Relaxed structures from a DFT study of interstitial F in Ga2O3 (R-3c)

They can include metastable forms and reference structures, such as a clean host or a free molecule. Learned potentials proposed many of the starting structures, and made any amorphous part.

A periodic cell (FGa32O48, charge +1), relaxed in HSE06:
81
Lattice="-4.9855 -8.6352 0 -9.971 0 0 -4.9855 -2.8784 -8.9624" pbc="T T T"
Ga -9.954 -8.653 -8.665
Ga -14.949 -8.626 -8.665
Ga -12.416 -4.337 -8.683
Ga -7.484 -4.344 -8.686
O -14.004 -10.096 -7.873
O -8.949 -10.121 -7.891
O -11.707 -8.764 -7.875
O -16.687 -8.733 -7.857
O -6.477 -5.752 -7.858
O -9.199 -4.468 -7.852
O -11.676 -2.748 -7.884
O -14.183 -7.069 -7.832
O -9.2 -7.09 -7.847
O -11.461 -5.771 -7.842
O -14.142 -4.482 -7.843
O -6.752 -2.746 -7.849
Ga -5.028 -2.978 -7.25
Ga -12.435 -7.196 -7.016
Ga -7.463 -7.166 -7.023
Ga -9.987 -2.927 -7.023
Ga -12.624 -10.052 -6.523
Ga -17.387 -9.993 -6.523
Ga -14.929 -5.801 -6.388
Ga -9.94 -5.779 -6.433
F -13.063 -3.04 -5.699
O -15.707 -10.215 -5.626
O -13.254 -8.484 -5.613
O -8.223 -8.525 -5.599
O -15.929 -7.226 -5.6
O -10.928 -7.164 -5.572
O -13.185 -5.905 -5.585
O -8.211 -5.912 -5.61
O -5.721 -4.275 -5.595
O -10.668 -4.229 -5.595
O -8.46 -2.902 -5.624
O -4.993 -1.976 -5.637
O -11.119 -9.835 -5.4
Ga -14.961 -8.66 -4.782
Ga -7.456 -4.339 -4.818
Ga -9.902 -8.507 -4.673
Ga -12.313 -4.465 -4.691
Ga -12.467 -7.245 -4.173
Ga -7.415 -7.192 -4.185
Ga -9.93 -2.889 -4.189
Ga -4.984 -2.976 -4.001
O -6.48 -8.657 -3.361
O -14.193 -7.338 -3.354
O -6.687 -5.634 -3.351
O -3.938 -4.354 -3.378
O -8.957 -4.332 -3.373
O -11.668 -3.032 -3.357
O -6.721 -3.007 -3.362
O -9.189 -1.32 -3.379
O -9.143 -7.318 -3.332
O -11.672 -5.677 -3.319
O -4.226 -1.325 -3.326
O -11.47 -8.575 -3.244
Ga -2.473 -1.457 -2.551
Ga -9.924 -5.761 -2.527
Ga -4.962 -5.786 -2.527
Ga -7.465 -1.429 -2.541
Ga -14.942 -8.658 -1.962
Ga -9.961 -8.654 -1.881
Ga -12.424 -4.326 -1.898
Ga -7.459 -4.323 -1.949
O -13.216 -8.792 -1.125
O -8.212 -8.777 -1.116
O -10.695 -7.063 -1.103
O -5.717 -7.094 -1.116
O -13.424 -5.767 -1.13
O -8.44 -5.754 -1.124
O -10.695 -4.455 -1.116
O -5.711 -4.46 -1.143
O -8.216 -2.764 -1.127
O -3.239 -2.769 -1.129
O -5.945 -1.471 -1.11
O -10.93 -1.446 -1.112
Ga -12.447 -7.224 -0.356
Ga -7.461 -7.19 -0.354
Ga -9.944 -2.892 -0.3
Ga -4.97 -2.909 -0.288

A periodic cell (FGa32O48, net moment 1 μB), relaxed in HSE06:
81
Lattice="-4.9855 -8.6352 0 -9.971 0 0 -4.9855 -2.8784 -8.9624" pbc="T T T"
Ga -7.447 -4.303 -8.654
Ga -14.915 -8.617 -8.638
Ga -9.944 -8.637 -8.648
Ga -12.43 -4.304 -8.635
O -11.69 -8.782 -7.87
O -9.167 -7.059 -7.855
O -6.43 -5.737 -7.873
O -13.949 -10.069 -7.832
O -8.961 -10.071 -7.814
O -16.651 -8.757 -7.827
O -14.153 -7.052 -7.823
O -11.442 -5.752 -7.832
O -14.157 -4.426 -7.81
O -9.186 -4.436 -7.828
O -11.67 -2.737 -7.821
O -6.696 -2.748 -7.827
Ga -12.425 -7.213 -7.024
Ga -7.408 -7.173 -7.05
Ga -9.928 -2.863 -7.015
Ga -4.958 -2.874 -6.996
Ga -9.908 -5.814 -6.454
Ga -17.422 -10.067 -6.399
Ga -12.438 -10.073 -6.416
Ga -14.905 -5.743 -6.405
O -10.969 -7.325 -5.716
O -8.052 -5.867 -5.723
O -15.681 -10.205 -5.583
O -10.706 -10.218 -5.596
O -13.209 -8.524 -5.592
O -8.208 -8.493 -5.594
O -15.865 -7.205 -5.608
O -13.172 -5.877 -5.57
O -10.752 -4.16 -5.607
O -5.698 -4.182 -5.586
O -13.41 -2.863 -5.566
O -8.44 -2.882 -5.579
Ga -9.952 -8.652 -4.796
Ga -14.918 -8.63 -4.768
Ga -7.434 -4.303 -4.755
Ga -12.471 -4.306 -4.7
F -9.938 -5.746 -4.464
Ga -12.447 -7.179 -4.179
Ga -7.408 -7.177 -4.236
Ga -4.963 -2.853 -4.166
Ga -9.93 -2.832 -4.14
O -11.441 -8.602 -3.355
O -6.472 -8.62 -3.368
O -6.709 -5.606 -3.364
O -4.201 -1.277 -3.351
O -14.183 -7.302 -3.348
O -9.127 -7.324 -3.327
O -4.016 -4.279 -3.327
O -11.673 -2.99 -3.34
O -6.672 -2.959 -3.342
O -9.176 -1.266 -3.338
O -11.829 -5.616 -3.211
O -8.913 -4.158 -3.218
Ga -9.974 -5.668 -2.477
Ga -4.976 -5.741 -2.529
Ga -7.444 -1.41 -2.518
Ga -2.46 -1.417 -2.535
Ga -14.924 -8.61 -1.937
Ga -9.956 -8.621 -1.918
Ga -12.474 -4.309 -1.885
Ga -7.457 -4.271 -1.91
O -13.186 -8.736 -1.107
O -8.213 -8.745 -1.115
O -5.726 -7.057 -1.124
O -10.696 -7.047 -1.107
O -13.452 -5.745 -1.061
O -8.44 -5.731 -1.102
O -10.716 -4.424 -1.079
O -5.729 -4.432 -1.111
O -8.192 -2.701 -1.064
O -3.232 -2.726 -1.107
O -10.921 -1.413 -1.119
O -5.934 -1.415 -1.101
Ga -12.436 -7.181 -0.28
Ga -7.453 -7.18 -0.299
Ga -4.967 -2.867 -0.295
Ga -9.938 -2.846 -0.285

A periodic cell (FGa32O48, charge -1), relaxed in HSE06:
81
Lattice="-4.9855 -8.6352 0 -9.971 0 0 -4.9855 -2.8784 -8.9624" pbc="T T T"
Ga -14.926 -8.619 -8.681
Ga -9.945 -8.621 -8.64
Ga -12.433 -4.298 -8.64
Ga -7.445 -4.305 -8.64
O -11.696 -8.78 -7.868
O -6.43 -5.741 -7.868
O -11.696 -2.7 -7.867
O -13.957 -10.065 -7.84
O -8.972 -10.057 -7.816
O -16.662 -8.735 -7.838
O -14.16 -7.055 -7.839
O -9.187 -7.049 -7.822
O -11.452 -5.74 -7.822
O -14.163 -4.421 -7.814
O -9.183 -4.431 -7.822
O -6.688 -2.742 -7.815
Ga -12.433 -7.204 -7.028
Ga -7.428 -7.167 -7.028
Ga -9.962 -2.852 -7.028
Ga -4.955 -2.862 -6.987
Ga -17.425 -10.052 -6.411
Ga -12.438 -10.069 -6.412
Ga -14.917 -5.741 -6.411
Ga -9.941 -5.742 -6.354
O -10.991 -7.332 -5.704
O -8.04 -5.858 -5.704
O -10.795 -4.04 -5.707
O -15.69 -10.155 -5.596
O -10.705 -10.201 -5.583
O -13.217 -8.518 -5.597
O -8.214 -8.483 -5.586
O -15.873 -7.192 -5.596
O -13.176 -5.871 -5.586
O -5.699 -4.178 -5.583
O -13.419 -2.851 -5.582
O -8.434 -2.876 -5.585
Ga -14.926 -8.62 -4.763
Ga -9.943 -8.63 -4.742
Ga -12.441 -4.296 -4.741
Ga -7.439 -4.3 -4.741
F -9.941 -5.742 -4.468
Ga -12.442 -7.184 -4.192
Ga -7.44 -7.186 -4.192
Ga -9.94 -2.852 -4.192
Ga -4.955 -2.864 -4.172
O -6.462 -8.633 -3.352
O -14.182 -7.307 -3.35
O -9.177 -1.281 -3.35
O -11.448 -8.609 -3.348
O -6.704 -5.612 -3.347
O -4.01 -4.291 -3.338
O -11.668 -2.999 -3.348
O -6.664 -2.964 -3.337
O -4.192 -1.329 -3.336
O -9.086 -7.444 -3.228
O -11.842 -5.626 -3.23
O -8.892 -4.151 -3.231
Ga -9.94 -5.742 -2.583
Ga -4.965 -5.742 -2.523
Ga -7.444 -1.415 -2.522
Ga -2.456 -1.431 -2.523
Ga -14.926 -8.621 -1.945
Ga -9.918 -8.631 -1.907
Ga -12.454 -4.317 -1.907
Ga -7.45 -4.279 -1.908
O -8.186 -8.784 -1.067
O -13.193 -8.741 -1.119
O -10.699 -7.051 -1.113
O -5.72 -7.062 -1.119
O -13.451 -5.742 -1.066
O -8.43 -5.743 -1.111
O -10.695 -4.436 -1.112
O -5.722 -4.428 -1.095
O -8.186 -2.705 -1.066
O -3.22 -2.749 -1.095
O -10.91 -1.427 -1.118
O -5.925 -1.417 -1.094
Ga -12.437 -7.177 -0.294
Ga -7.45 -7.186 -0.294
Ga -9.936 -2.863 -0.294
Ga -4.955 -2.864 -0.252

A periodic cell (FGa32O48, net moment 1 μB), relaxed in HSE06:
81
Lattice="-4.9855 -8.6352 0 -9.971 0 0 -4.9855 -2.8784 -8.9624" pbc="T T T"
Ga -9.952 -8.627 -8.658
Ga -14.915 -8.612 -8.609
Ga -12.442 -4.295 -8.646
Ga -7.464 -4.291 -8.648
O -11.701 -8.763 -7.878
O -16.658 -8.75 -7.851
O -13.96 -10.069 -7.846
O -8.97 -10.067 -7.84
O -9.195 -7.053 -7.843
O -14.16 -7.041 -7.831
O -11.456 -5.731 -7.829
O -6.449 -5.722 -7.849
O -14.17 -4.418 -7.823
O -9.193 -4.432 -7.823
O -11.673 -2.722 -7.846
O -6.696 -2.73 -7.834
Ga -7.444 -7.169 -7.07
Ga -12.423 -7.189 -7.02
Ga -9.945 -2.882 -6.996
Ga -4.962 -2.863 -7.008
Ga -17.419 -10.071 -6.432
Ga -12.439 -10.068 -6.436
Ga -9.929 -5.766 -6.368
Ga -14.908 -5.73 -6.413
O -10.952 -7.268 -5.69
O -8.107 -5.861 -5.688
O -15.677 -10.195 -5.604
O -10.705 -10.214 -5.609
O -13.185 -8.507 -5.606
O -8.198 -8.492 -5.646
O -15.856 -7.206 -5.629
O -13.175 -5.867 -5.586
O -10.697 -4.182 -5.577
O -5.713 -4.177 -5.59
O -13.407 -2.868 -5.597
O -8.431 -2.864 -5.595
Ga -9.931 -8.675 -4.805
Ga -14.887 -8.633 -4.778
Ga -7.457 -4.291 -4.758
Ga -12.436 -4.291 -4.739
Ga -7.325 -7.185 -4.281
Ga -12.426 -7.148 -4.174
Ga -4.971 -2.878 -4.183
Ga -9.946 -2.82 -4.171
F -9.751 -6.192 -4.055
O -11.407 -8.579 -3.361
O -6.431 -8.642 -3.382
O -14.172 -7.29 -3.36
O -6.728 -5.604 -3.377
O -11.683 -2.97 -3.352
O -6.689 -2.961 -3.35
O -9.159 -1.258 -3.358
O -8.896 -7.713 -3.299
O -11.843 -5.544 -3.258
O -4.038 -4.286 -3.336
O -4.202 -1.357 -3.336
O -8.944 -4.128 -3.245
Ga -4.993 -5.739 -2.534
Ga -7.437 -1.399 -2.532
Ga -2.458 -1.418 -2.53
Ga -10.057 -5.509 -2.395
Ga -14.922 -8.607 -1.955
Ga -9.971 -8.643 -1.876
Ga -12.542 -4.274 -1.913
Ga -7.463 -4.252 -1.924
O -10.695 -7.015 -1.157
O -8.215 -8.759 -1.088
O -13.183 -8.726 -1.126
O -5.742 -7.05 -1.143
O -13.461 -5.737 -1.076
O -8.472 -5.719 -1.135
O -5.742 -4.425 -1.114
O -8.21 -2.696 -1.073
O -3.249 -2.717 -1.088
O -10.925 -1.399 -1.121
O -5.955 -1.425 -1.101
O -10.779 -4.372 -1.049
Ga -12.438 -7.165 -0.301
Ga -7.464 -7.17 -0.308
Ga -4.98 -2.865 -0.256
Ga -9.953 -2.818 -0.275

A periodic cell (FGa32O48, charge +3), relaxed in DD-RSH-CAM:
81
Lattice="-4.9855 -8.6352 0 -9.971 0 0 -4.9855 -2.8784 -8.9624" pbc="T T T"
Ga -9.939 -8.686 -8.874
Ga -14.913 -8.668 -8.614
Ga -12.47 -4.355 -8.624
Ga -7.443 -4.395 -8.622
O -11.445 -5.78 -7.885
O -9.206 -4.482 -7.859
O -6.719 -2.797 -7.856
O -13.937 -10.138 -7.841
O -16.661 -8.829 -7.835
O -11.562 -8.787 -7.759
O -9.221 -7.228 -7.753
O -14.171 -7.099 -7.847
O -6.457 -5.807 -7.836
O -14.19 -4.491 -7.849
O -11.68 -2.78 -7.848
O -9.059 -10.033 -7.735
Ga -12.448 -7.199 -7.072
Ga -7.411 -7.246 -7.059
Ga -4.993 -2.96 -7.049
Ga -9.949 -2.925 -6.956
Ga -17.364 -10.157 -6.402
Ga -12.509 -10.155 -6.4
Ga -14.94 -5.803 -6.429
Ga -9.949 -5.723 -6.425
Ga -9.961 -8.684 -6.131
O -10.952 -7.188 -5.698
O -10.744 -10.271 -5.626
O -15.656 -10.25 -5.58
O -8.192 -8.577 -5.63
O -13.187 -8.541 -5.616
O -15.911 -7.253 -5.618
O -8.221 -5.952 -5.62
O -13.194 -5.892 -5.635
O -10.712 -4.207 -5.597
O -5.746 -4.245 -5.614
O -8.448 -2.952 -5.577
O -13.433 -2.919 -5.619
Ga -14.908 -8.669 -4.778
Ga -7.476 -4.397 -4.769
Ga -12.44 -4.316 -4.762
Ga -7.449 -7.281 -4.288
Ga -12.473 -7.122 -4.305
Ga -4.995 -2.991 -4.273
Ga -9.925 -2.913 -4.158
O -9.413 -7.193 -3.472
O -6.51 -8.676 -3.379
O -14.17 -7.373 -3.395
O -6.752 -5.704 -3.389
O -11.72 -5.621 -3.369
O -4.002 -4.382 -3.386
O -6.679 -3.026 -3.368
O -11.49 -8.404 -3.266
O -10.077 -8.423 -3.349
O -8.965 -4.362 -3.331
O -11.646 -3.055 -3.337
F -4 -1.744 -3.275
O -9.154 -1.329 -3.34
Ga -4.992 -5.816 -2.654
Ga -10.045 -5.668 -2.451
Ga -7.48 -1.562 -2.46
Ga -2.319 -1.511 -2.468
Ga -14.885 -8.662 -1.956
Ga -12.496 -4.351 -1.955
Ga -7.47 -4.397 -1.947
Ga -9.932 -8.675 -1.357
O -5.722 -7.116 -1.155
O -5.715 -4.498 -1.16
O -13.174 -8.795 -1.087
O -8.158 -8.816 -1.131
O -10.7 -7.066 -1.05
O -13.416 -5.825 -1.136
O -8.421 -5.82 -1.078
O -10.736 -4.482 -1.096
O -8.204 -2.809 -1.112
O -10.895 -1.466 -1.113
O -5.954 -1.511 -1.13
O -3.224 -2.822 -1.037
Ga -12.443 -7.206 -0.261
Ga -7.41 -7.248 -0.267
Ga -4.982 -2.962 -0.281
Ga -9.944 -2.924 -0.296

A periodic cell (FGa32O48, charge +2, net moment 1 μB), relaxed in DD-RSH-CAM:
81
Lattice="-4.9855 -8.6352 0 -9.971 0 0 -4.9855 -2.8784 -8.9624" pbc="T T T"
Ga -7.484 -4.417 -8.697
Ga -12.443 -4.28 -8.693
Ga -9.927 -8.664 -8.633
Ga -14.987 -8.63 -8.612
O -13.92 -10.062 -7.905
O -16.695 -8.76 -7.867
O -11.677 -8.797 -7.859
O -14.189 -7.06 -7.874
O -9.212 -7.066 -7.882
O -11.473 -5.756 -7.91
O -6.474 -5.787 -7.871
O -14.173 -4.443 -7.856
O -11.666 -2.723 -7.885
O -8.949 -10.088 -7.837
O -9.205 -4.459 -7.845
O -6.69 -2.866 -7.777
Ga -12.445 -7.181 -7.064
Ga -7.478 -7.194 -7.069
Ga -9.947 -2.865 -7.056
Ga -4.933 -2.897 -7.01
Ga -17.434 -10.076 -6.451
Ga -9.972 -5.742 -6.471
Ga -12.437 -10.02 -6.387
Ga -14.943 -5.757 -6.446
O -10.942 -7.178 -5.652
O -15.697 -10.181 -5.638
O -10.709 -10.198 -5.615
O -13.221 -8.476 -5.628
O -8.249 -8.5 -5.645
O -15.941 -7.199 -5.637
O -13.206 -5.871 -5.647
O -8.211 -5.875 -5.622
O -10.702 -4.174 -5.616
O -5.73 -4.197 -5.6
O -13.429 -2.868 -5.615
O -8.469 -2.82 -5.647
Ga -7.5 -4.25 -4.947
Ga -14.956 -8.612 -4.792
Ga -9.988 -8.622 -4.805
Ga -12.45 -4.301 -4.816
Ga -7.505 -7.274 -4.315
Ga -12.478 -7.161 -4.263
Ga -9.96 -2.836 -4.224
Ga -4.936 -2.848 -4.2
F -6.544 -5.651 -3.515
O -6.492 -8.591 -3.378
O -11.445 -8.549 -3.408
O -14.182 -7.287 -3.381
O -9.187 -7.258 -3.394
O -11.74 -5.59 -3.427
O -8.883 -4.313 -3.404
O -3.98 -4.289 -3.378
O -11.67 -2.98 -3.38
O -6.711 -2.916 -3.448
O -9.191 -1.264 -3.399
O -4.199 -1.261 -3.384
Ga -10.056 -5.696 -2.692
Ga -2.458 -1.417 -2.55
Ga -7.445 -1.278 -2.573
Ga -4.832 -5.742 -2.467
Ga -7.394 -3.959 -2.05
Ga -14.915 -8.629 -1.972
Ga -9.901 -8.609 -1.957
Ga -12.422 -4.263 -1.972
O -7.834 -6.358 -1.58
O -13.163 -8.7 -1.163
O -10.612 -6.989 -1.158
O -10.669 -4.435 -1.184
O -5.75 -4.429 -1.238
O -5.934 -1.41 -1.169
O -8.194 -8.855 -1.101
O -5.624 -7.092 -1.071
O -13.384 -5.715 -1.121
O -3.238 -2.767 -1.131
O -8.239 -2.605 -1.146
O -10.921 -1.427 -1.148
O -8.374 -5.323 -1.042
Ga -12.408 -7.172 -0.325
Ga -4.984 -2.876 -0.332
Ga -9.956 -2.849 -0.311
Ga -7.3 -7.461 -0.121

A periodic cell (FGa32O48, charge +1), relaxed in DD-RSH-CAM:
81
Lattice="-4.9855 -8.6352 0 -9.971 0 0 -4.9855 -2.8784 -8.9624" pbc="T T T"
Ga -14.953 -8.629 -8.67
Ga -9.964 -8.646 -8.674
Ga -12.417 -4.336 -8.691
Ga -7.487 -4.343 -8.694
O -14.002 -10.091 -7.861
O -8.956 -10.114 -7.891
O -11.72 -8.754 -7.887
O -16.691 -8.739 -7.854
O -6.481 -5.76 -7.868
O -9.202 -4.464 -7.851
O -11.684 -2.747 -7.874
O -6.756 -2.744 -7.852
O -14.19 -7.069 -7.827
O -9.205 -7.087 -7.848
O -11.461 -5.766 -7.845
O -14.141 -4.479 -7.846
Ga -5.027 -2.973 -7.274
Ga -12.438 -7.187 -7.012
Ga -7.466 -7.17 -7.021
Ga -9.985 -2.92 -7.013
Ga -17.387 -10.002 -6.517
Ga -12.615 -10.045 -6.514
Ga -14.934 -5.812 -6.391
Ga -9.941 -5.773 -6.441
F -13.028 -3.03 -5.666
O -15.7 -10.217 -5.617
O -13.243 -8.485 -5.609
O -8.23 -8.532 -5.6
O -15.933 -7.24 -5.597
O -10.941 -7.14 -5.573
O -13.186 -5.902 -5.584
O -8.213 -5.92 -5.613
O -5.735 -4.322 -5.592
O -10.659 -4.224 -5.592
O -8.448 -2.893 -5.617
O -5.011 -2.06 -5.636
O -11.029 -9.777 -5.501
Ga -14.955 -8.664 -4.773
Ga -7.453 -4.348 -4.817
Ga -9.907 -8.48 -4.674
Ga -12.306 -4.467 -4.686
Ga -12.47 -7.237 -4.176
Ga -7.413 -7.195 -4.188
Ga -9.928 -2.889 -4.189
Ga -4.981 -2.976 -3.988
O -6.479 -8.659 -3.357
O -14.195 -7.34 -3.353
O -3.936 -4.356 -3.368
O -8.954 -4.333 -3.373
O -6.721 -2.996 -3.366
O -9.193 -1.319 -3.374
O -11.466 -8.582 -3.267
O -9.146 -7.313 -3.336
O -11.672 -5.675 -3.318
O -6.691 -5.635 -3.345
O -11.664 -3.039 -3.344
O -4.222 -1.324 -3.329
Ga -9.925 -5.761 -2.516
Ga -4.965 -5.788 -2.518
Ga -2.471 -1.46 -2.542
Ga -7.469 -1.425 -2.532
Ga -14.946 -8.659 -1.964
Ga -7.463 -4.323 -1.959
Ga -9.959 -8.656 -1.895
Ga -12.426 -4.328 -1.903
O -13.215 -8.79 -1.127
O -8.214 -8.775 -1.115
O -10.698 -7.07 -1.103
O -5.72 -7.093 -1.114
O -13.427 -5.768 -1.127
O -8.447 -5.755 -1.124
O -10.696 -4.461 -1.113
O -5.715 -4.455 -1.146
O -8.217 -2.764 -1.127
O -3.241 -2.766 -1.129
O -5.949 -1.466 -1.11
O -10.931 -1.448 -1.107
Ga -12.451 -7.221 -0.345
Ga -7.467 -7.189 -0.342
Ga -9.946 -2.897 -0.291
Ga -4.972 -2.906 -0.283

A periodic cell (FGa32O48, net moment 1 μB), relaxed in DD-RSH-CAM:
81
Lattice="-4.9855 -8.6352 0 -9.971 0 0 -4.9855 -2.8784 -8.9624" pbc="T T T"
Ga -9.956 -8.626 -8.666
Ga -12.441 -4.299 -8.655
Ga -7.469 -4.289 -8.654
Ga -14.919 -8.607 -8.622
O -11.702 -8.766 -7.878
O -6.454 -5.722 -7.855
O -11.679 -2.719 -7.853
O -13.965 -10.068 -7.85
O -8.971 -10.061 -7.835
O -16.664 -8.742 -7.845
O -9.2 -7.057 -7.838
O -14.165 -7.04 -7.828
O -11.463 -5.729 -7.831
O -14.172 -4.417 -7.829
O -9.194 -4.433 -7.822
O -6.698 -2.73 -7.836
Ga -7.454 -7.158 -7.07
Ga -12.422 -7.189 -7.026
Ga -9.952 -2.885 -7
Ga -4.966 -2.863 -7.006
Ga -17.426 -10.062 -6.43
Ga -12.446 -10.071 -6.448
Ga -14.908 -5.732 -6.422
Ga -9.932 -5.771 -6.307
O -10.963 -7.276 -5.693
O -8.106 -5.857 -5.681
O -15.68 -10.194 -5.61
O -10.712 -10.215 -5.614
O -13.187 -8.509 -5.608
O -8.212 -8.485 -5.618
O -15.86 -7.205 -5.622
O -13.178 -5.864 -5.585
O -10.702 -4.176 -5.579
O -5.708 -4.176 -5.594
O -13.41 -2.864 -5.597
O -8.433 -2.865 -5.599
Ga -9.941 -8.693 -4.8
Ga -14.884 -8.64 -4.779
Ga -7.449 -4.285 -4.757
Ga -12.441 -4.285 -4.737
Ga -7.315 -7.179 -4.279
Ga -12.428 -7.141 -4.182
Ga -4.969 -2.88 -4.179
Ga -9.945 -2.822 -4.181
F -9.764 -6.253 -4.051
O -11.387 -8.571 -3.371
O -6.417 -8.645 -3.383
O -14.166 -7.29 -3.359
O -6.706 -5.594 -3.384
O -11.684 -2.966 -3.354
O -6.689 -2.959 -3.352
O -9.151 -1.264 -3.368
O -4.207 -1.349 -3.354
O -11.837 -5.535 -3.269
O -4.033 -4.284 -3.335
O -8.943 -4.146 -3.266
O -8.796 -7.658 -3.176
Ga -4.986 -5.737 -2.526
Ga -7.436 -1.396 -2.53
Ga -2.461 -1.415 -2.534
Ga -10.05 -5.519 -2.419
Ga -14.925 -8.607 -1.964
Ga -9.968 -8.641 -1.875
Ga -12.539 -4.275 -1.919
Ga -7.463 -4.254 -1.93
O -10.7 -7.016 -1.157
O -8.213 -8.773 -1.078
O -13.183 -8.726 -1.137
O -5.741 -7.051 -1.142
O -13.459 -5.739 -1.079
O -8.472 -5.707 -1.124
O -10.768 -4.378 -1.065
O -5.741 -4.422 -1.11
O -8.213 -2.697 -1.081
O -3.251 -2.722 -1.093
O -10.923 -1.404 -1.128
O -5.952 -1.421 -1.101
Ga -12.44 -7.168 -0.295
Ga -7.469 -7.168 -0.311
Ga -9.954 -2.817 -0.278
Ga -4.978 -2.867 -0.226

A periodic cell (FGa32O48, charge -1), relaxed in DD-RSH-CAM:
81
Lattice="-4.9855 -8.6352 0 -9.971 0 0 -4.9855 -2.8784 -8.9624" pbc="T T T"
Ga -14.925 -8.619 -8.684
Ga -9.943 -8.62 -8.642
Ga -12.432 -4.299 -8.642
Ga -7.446 -4.305 -8.642
O -11.695 -8.781 -7.867
O -6.43 -5.74 -7.867
O -11.697 -2.698 -7.866
O -13.957 -10.068 -7.84
O -8.97 -10.057 -7.816
O -16.663 -8.734 -7.839
O -14.158 -7.053 -7.839
O -9.189 -7.045 -7.819
O -11.449 -5.74 -7.819
O -14.163 -4.423 -7.815
O -9.184 -4.435 -7.819
O -6.69 -2.74 -7.815
Ga -12.43 -7.205 -7.023
Ga -7.429 -7.165 -7.023
Ga -9.964 -2.855 -7.023
Ga -4.955 -2.863 -6.988
Ga -17.424 -10.05 -6.413
Ga -12.439 -10.069 -6.414
Ga -14.917 -5.742 -6.413
Ga -9.942 -5.742 -6.343
O -10.995 -7.328 -5.695
O -8.041 -5.865 -5.696
O -10.79 -4.038 -5.698
O -15.69 -10.157 -5.595
O -10.706 -10.206 -5.585
O -13.217 -8.517 -5.596
O -8.213 -8.483 -5.584
O -15.874 -7.192 -5.595
O -13.177 -5.874 -5.584
O -5.696 -4.175 -5.584
O -8.435 -2.875 -5.583
O -13.423 -2.848 -5.583
Ga -14.927 -8.62 -4.762
Ga -9.946 -8.634 -4.743
Ga -12.443 -4.292 -4.743
Ga -7.435 -4.301 -4.742
F -9.941 -5.742 -4.468
Ga -12.445 -7.184 -4.19
Ga -7.437 -7.19 -4.19
Ga -4.955 -2.864 -4.173
Ga -9.937 -2.849 -4.19
O -11.448 -8.61 -3.35
O -6.458 -8.636 -3.351
O -14.186 -7.31 -3.349
O -6.703 -5.61 -3.349
O -4.009 -4.292 -3.339
O -11.669 -3 -3.35
O -6.664 -2.965 -3.338
O -9.177 -1.276 -3.349
O -4.192 -1.327 -3.338
O -9.091 -7.446 -3.237
O -11.84 -5.619 -3.239
O -8.888 -4.155 -3.239
Ga -9.94 -5.743 -2.594
Ga -4.965 -5.742 -2.521
Ga -7.444 -1.415 -2.52
Ga -2.457 -1.432 -2.521
Ga -14.927 -8.62 -1.945
Ga -9.917 -8.628 -1.912
Ga -12.453 -4.318 -1.912
Ga -7.453 -4.278 -1.913
O -8.185 -8.785 -1.067
O -13.192 -8.743 -1.118
O -5.72 -7.06 -1.119
O -10.698 -7.047 -1.115
O -13.452 -5.741 -1.067
O -8.434 -5.743 -1.114
O -10.693 -4.439 -1.115
O -5.724 -4.429 -1.095
O -3.219 -2.751 -1.095
O -8.187 -2.704 -1.067
O -10.912 -1.428 -1.117
O -5.924 -1.415 -1.094
Ga -12.436 -7.178 -0.292
Ga -7.451 -7.185 -0.292
Ga -9.938 -2.865 -0.292
Ga -4.956 -2.864 -0.249

A periodic cell (FGa32O48, net moment 1 μB), relaxed in DD-RSH-CAM:
81
Lattice="-4.9855 -8.6352 0 -9.971 0 0 -4.9855 -2.8784 -8.9624" pbc="T T T"
Ga -9.954 -8.626 -8.664
Ga -7.465 -4.292 -8.651
Ga -14.915 -8.613 -8.619
Ga -12.442 -4.299 -8.65
O -11.7 -8.765 -7.875
O -16.657 -8.746 -7.855
O -6.45 -5.726 -7.852
O -13.959 -10.067 -7.845
O -8.971 -10.065 -7.839
O -9.2 -7.053 -7.841
O -14.16 -7.045 -7.83
O -11.456 -5.731 -7.825
O -14.172 -4.417 -7.824
O -9.192 -4.432 -7.82
O -11.675 -2.722 -7.848
O -6.697 -2.731 -7.835
Ga -7.449 -7.168 -7.068
Ga -12.421 -7.189 -7.013
Ga -9.946 -2.881 -6.993
Ga -4.963 -2.861 -7.004
Ga -17.417 -10.071 -6.436
Ga -12.439 -10.07 -6.44
Ga -9.928 -5.767 -6.355
Ga -14.907 -5.73 -6.418
O -10.954 -7.265 -5.679
O -8.104 -5.864 -5.683
O -15.674 -10.193 -5.606
O -10.703 -10.211 -5.608
O -13.182 -8.509 -5.603
O -8.195 -8.496 -5.649
O -15.857 -7.204 -5.625
O -13.176 -5.867 -5.583
O -10.698 -4.179 -5.579
O -5.711 -4.177 -5.591
O -13.409 -2.867 -5.598
O -8.431 -2.864 -5.597
Ga -9.93 -8.677 -4.803
Ga -14.883 -8.635 -4.774
Ga -7.455 -4.289 -4.756
Ga -12.437 -4.287 -4.737
Ga -7.32 -7.185 -4.288
Ga -12.425 -7.145 -4.172
Ga -4.971 -2.881 -4.182
Ga -9.947 -2.818 -4.177
F -9.743 -6.194 -4.032
O -11.406 -8.583 -3.361
O -6.426 -8.639 -3.384
O -14.171 -7.29 -3.359
O -6.721 -5.605 -3.383
O -11.685 -2.965 -3.353
O -9.161 -1.258 -3.359
O -8.88 -7.728 -3.299
O -11.845 -5.534 -3.264
O -4.038 -4.288 -3.333
O -8.942 -4.12 -3.252
O -6.689 -2.959 -3.35
O -4.204 -1.364 -3.337
Ga -4.994 -5.739 -2.528
Ga -7.441 -1.4 -2.529
Ga -2.461 -1.414 -2.53
Ga -10.055 -5.505 -2.408
Ga -14.926 -8.608 -1.959
Ga -9.972 -8.645 -1.877
Ga -12.543 -4.275 -1.92
Ga -7.466 -4.252 -1.932
O -10.7 -7.016 -1.16
O -8.218 -8.761 -1.085
O -13.186 -8.727 -1.126
O -5.741 -7.052 -1.141
O -13.463 -5.736 -1.076
O -8.473 -5.715 -1.136
O -10.772 -4.373 -1.062
O -5.745 -4.423 -1.113
O -8.212 -2.696 -1.074
O -3.25 -2.72 -1.088
O -10.928 -1.403 -1.123
O -5.955 -1.423 -1.098
Ga -12.441 -7.164 -0.297
Ga -7.466 -7.169 -0.307
Ga -9.953 -2.82 -0.272
Ga -4.981 -2.866 -0.245
